Relaxed structures: VAl2

In VAl2, one Al atom in 32 (next to 8 Al and 4 V) was replaced by Zn or Ge. All runs used one cell of 48 atoms, in which the atoms and the lattice relaxed.

VAl2 (Fddd), relaxed in r2SCAN:
{"group": "Fddd", "origin": 2, "cell": {"a": 5.402, "b": 5.402, "c": 23.648}, "sites": [["Al", "16g", 0.125, 0.125, 0.3758], ["Al", "16g", 0.125, 0.125, 0.5374], ["V", "16g", 0.125, 0.125, 0.0484]]}

VAl2 (started in Fddd), relaxed in PBEsol (doubtful: it relaxed to a cell whose proportions differ from the given one's by over 8%):
{"group": "I4_1/amd", "origin": 2, "cell": {"a": 3.811, "c": 23.613}, "sites": [["Al", "8e", 0, 0.25, 0.1257], ["Al", "8e", 0, 0.25, 0.2873], ["V", "8e", 0, 0.25, 0.7986]]}

VAl2 (started in Fddd), relaxed in HSE06:
{"group": "I4_1/amd", "origin": 2, "cell": {"a": 3.795, "c": 23.861}, "sites": [["Al", "8e", 0, 0.25, 0.1239], ["Al", "8e", 0, 0.25, 0.7864], ["V", "8e", 0, 0.25, 0.3001]]}

VAl2 (started in Fddd), relaxed in HISS:
{"group": "I4_1/amd", "origin": 2, "cell": {"a": 3.782, "c": 23.748}, "sites": [["Al", "8e", 0, 0.25, 0.1236], ["Al", "8e", 0, 0.25, 0.7863], ["V", "8e", 0, 0.25, 0.3]]}

Zn substituting for Al (next to 8 Al and 4 V) in VAl2 (Fddd), 1 in 32, relaxed in r2SCAN:
48
Lattice="-7.6426 0 -0.0002 0 7.6168 0.0002 1.9103 1.9038 -11.8253" pbc="T T T"
Al -3.822 1.903 -11.808
Al 0.001 1.903 -11.807
Al -3.82 5.713 -11.808
Al -0.002 5.713 -11.807
V -5.733 1.905 -10.01
V -1.91 1.905 -10.011
V -5.733 5.711 -10.011
V -1.91 5.711 -10.008
Al -3.822 3.808 -9.765
Al 0 3.808 -9.759
Al -3.821 7.616 -9.755
Al -0.001 7.616 -9.746
Al -3.819 1.903 -7.98
Al -0.002 1.92 -7.97
Al -3.823 5.713 -7.98
Al 0.002 5.697 -7.97
V -5.714 3.805 -7.752
V -1.929 3.811 -7.752
V -5.74 7.619 -7.72
V -1.904 7.614 -7.719
Al -5.751 1.924 -5.897
Al -1.892 1.924 -5.898
Al -3.821 3.808 -5.932
Zn 0 3.808 -5.918
Al -5.751 5.692 -5.898
Al -1.892 5.692 -5.896
Al -3.821 7.617 -5.932
Al 0 7.617 -5.925
V -5.695 3.808 -4.086
V -1.948 3.808 -4.085
V -5.737 7.617 -4.107
V -1.906 7.617 -4.106
Al -3.821 1.894 -3.845
Al 0 1.93 -3.848
Al -3.821 5.722 -3.845
Al 0 5.687 -3.849
Al -5.732 1.901 -2.073
Al -1.911 1.902 -2.072
Al -5.732 5.715 -2.072
Al -1.911 5.715 -2.072
V -3.821 3.809 -1.808
V 0 3.809 -1.813
V -3.821 7.616 -1.806
V 0 7.616 -1.813
Al -3.821 1.903 -0.018
Al -0.001 1.905 -0.019
Al -3.821 5.714 -0.013
Al 0 5.712 -0.015

Zn substituting for Al (next to 8 Al and 4 V) in VAl2 (Fddd), 1 in 32, relaxed in PBEsol (doubtful: it relaxed to a cell whose proportions differ from the given one's by over 8%):
48
Lattice="-7.6245 0 -0.0002 0 7.5997 0.0002 1.9058 1.8996 -11.8036" pbc="T T T"
Al -3.814 1.899 -11.787
Al 0.001 1.898 -11.786
Al -3.811 5.7 -11.787
Al -0.002 5.701 -11.786
V -5.719 1.901 -9.996
V -1.906 1.901 -9.993
V -5.719 5.698 -9.993
V -1.906 5.698 -9.993
Al -3.812 3.8 -9.742
Al 0 3.8 -9.738
Al -3.813 7.599 -9.733
Al 0 7.599 -9.724
Al -3.813 1.897 -7.969
Al 0 1.916 -7.958
Al -3.812 5.702 -7.968
Al -0.001 5.683 -7.957
V -5.701 3.8 -7.736
V -1.924 3.799 -7.735
V -5.727 7.599 -7.703
V -1.898 7.6 -7.702
Al -5.74 1.921 -5.888
Al -1.885 1.921 -5.888
Al -3.812 3.8 -5.922
Zn 0 3.8 -5.904
Al -5.74 5.678 -5.888
Al -1.885 5.678 -5.887
Al -3.812 7.6 -5.92
Al 0 7.6 -5.913
V -5.674 3.8 -4.08
V -1.95 3.799 -4.079
V -5.73 7.6 -4.101
V -1.895 7.6 -4.1
Al -3.812 1.884 -3.835
Al 0 1.932 -3.84
Al -3.812 5.715 -3.836
Al 0 5.667 -3.84
Al -5.718 1.897 -2.073
Al -1.907 1.897 -2.072
Al -5.718 5.703 -2.072
Al -1.907 5.703 -2.072
V -3.812 3.801 -1.807
V 0 3.801 -1.806
V -3.812 7.598 -1.799
V 0 7.598 -1.812
Al -3.812 1.899 -0.018
Al -0.001 1.901 -0.02
Al -3.812 5.701 -0.012
Al 0 5.699 -0.015

Ge substituting for Al (next to 8 Al and 4 V) in VAl2 (Fddd), 1 in 32, relaxed in r2SCAN:
48
Lattice="-7.6206 0 -0.0002 0 7.6443 0.0001 1.9048 1.9109 -11.8488" pbc="T T T"
Al -3.809 1.911 -11.831
Al -0.002 1.912 -11.829
Al -3.811 5.733 -11.831
Al 0 5.732 -11.829
V -5.71 1.915 -10.038
V -1.911 1.914 -10.037
V -5.71 5.729 -10.036
V -1.911 5.73 -10.04
Al -3.81 3.822 -9.768
Al -0.001 3.822 -9.77
Al -3.811 7.644 -9.766
Al 0 7.644 -9.791
Al -3.813 1.918 -8.003
Al 0.003 1.887 -8.025
Al -3.808 5.726 -8.004
Al -0.004 5.757 -8.025
V -5.759 3.826 -7.703
V -1.862 3.818 -7.702
V -5.724 7.639 -7.734
V -1.897 7.648 -7.734
Al -5.705 1.893 -5.907
Al -1.916 1.893 -5.904
Al -3.81 3.822 -5.95
Ge 0 3.822 -5.937
Al -5.704 5.751 -5.906
Al -1.916 5.751 -5.908
Al -3.81 7.644 -5.949
Al 0 7.644 -5.941
V -5.748 3.823 -4.145
V -1.873 3.823 -4.143
V -5.713 7.644 -4.119
V -1.908 7.643 -4.118
Al -3.811 1.924 -3.849
Al 0 1.88 -3.825
Al -3.81 5.721 -3.848
Al 0 5.764 -3.825
Al -5.713 1.914 -2.077
Al -1.908 1.914 -2.076
Al -5.712 5.73 -2.077
Al -1.908 5.73 -2.075
V -3.81 3.821 -1.807
V -0.001 3.821 -1.81
V -3.81 7.645 -1.815
V -0.001 7.645 -1.798
Al -3.811 1.911 -0.017
Al 0.001 1.912 -0.015
Al -3.812 5.733 -0.019
Al 0.001 5.733 -0.017

Ge substituting for Al (next to 8 Al and 4 V) in VAl2 (Fddd), 1 in 32, relaxed in PBEsol (doubtful: it relaxed to a cell whose proportions differ from the given one's by over 8%):
48
Lattice="-7.6019 0.0001 -0.0002 -0.0001 7.6297 0.0001 1.9002 1.9072 -11.8257" pbc="T T T"
Al -3.8 1.907 -11.811
Al -0.002 1.909 -11.808
Al -3.802 5.722 -11.812
Al 0 5.721 -11.809
V -5.696 1.911 -10.022
V -1.907 1.912 -10.023
V -5.696 5.719 -10.023
V -1.907 5.718 -10.024
Al -0.001 7.629 -9.768
Al -3.801 3.815 -9.745
Al 0 3.815 -9.746
Al -3.801 7.63 -9.743
Al -3.801 1.915 -7.99
Al 0 1.883 -8.01
Al -3.801 5.714 -7.991
Al 0 5.747 -8.011
V -5.748 3.815 -7.68
V -1.854 3.815 -7.68
V -5.709 7.629 -7.716
V -1.893 7.629 -7.716
Al -5.693 1.889 -5.896
Al -1.909 1.889 -5.895
Al -3.801 3.815 -5.937
Ge 0 3.815 -5.92
Al -5.693 5.74 -5.896
Al -1.909 5.74 -5.896
Al -3.801 7.63 -5.934
Al 0 7.63 -5.928
V -5.735 3.815 -4.139
V -1.867 3.816 -4.138
V -5.7 7.629 -4.111
V -1.903 7.629 -4.11
Al -3.801 1.92 -3.839
Al 0 1.876 -3.818
Al -3.801 5.71 -3.839
Al 0 5.753 -3.817
Al -5.698 1.91 -2.076
Al -1.904 1.91 -2.075
Al -5.698 5.72 -2.075
Al -1.904 5.719 -2.073
V -3.8 3.814 -1.802
V -0.001 3.814 -1.807
V -3.8 7.63 -1.81
V -0.001 7.63 -1.794
Al -3.802 1.907 -0.016
Al 0.001 1.908 -0.014
Al -3.803 5.723 -0.017
Al 0.001 5.722 -0.016

Ge substituting for Al (next to 8 Al and 4 V) in VAl2 (Fddd), 1 in 32, relaxed in HSE06:
48
Lattice="-7.5678 0 0 0 7.5914 -0.0001 1.892 1.898 -11.9621" pbc="T T T"
Al -3.783 1.897 -11.936
Al -0.001 1.9 -11.936
Al -3.784 5.694 -11.937
Al 0 5.692 -11.937
V -5.672 1.903 -10.171
V -1.895 1.904 -10.172
V -5.672 5.688 -10.171
V -1.895 5.687 -10.173
Al 0 7.592 -9.861
Al -3.784 3.796 -9.847
Al 0 3.796 -9.839
Al -3.784 7.592 -9.836
Al -3.784 1.905 -8.106
Al 0 1.875 -8.125
Al -3.783 5.687 -8.106
Al 0 5.717 -8.125
V -5.68 7.591 -7.77
V -1.888 7.591 -7.77
V -5.718 3.797 -7.735
V -1.849 3.797 -7.735
Al -5.667 1.879 -5.957
Al -1.901 1.879 -5.957
Al -3.784 3.796 -6.012
Ge 0 3.796 -5.996
Al -5.667 5.712 -5.957
Al -1.901 5.712 -5.956
Al -3.784 7.592 -6.013
Al 0 7.592 -6.009
V -5.701 3.796 -4.224
V -1.867 3.796 -4.224
V -5.675 7.591 -4.2
V -1.892 7.591 -4.2
Al -3.784 1.907 -3.861
Al -3.784 5.684 -3.86
Al 0 1.867 -3.837
Al 0 5.725 -3.837
Al -5.672 1.901 -2.118
Al -1.896 1.901 -2.119
Al -5.672 5.69 -2.118
Al -1.896 5.691 -2.117
V -3.784 3.796 -1.784
V 0.001 3.796 -1.787
V -3.785 7.591 -1.789
V 0.001 7.591 -1.778
Al -3.785 1.897 -0.024
Al 0.001 1.899 -0.023
Al -3.785 5.694 -0.024
Al 0.001 5.693 -0.023
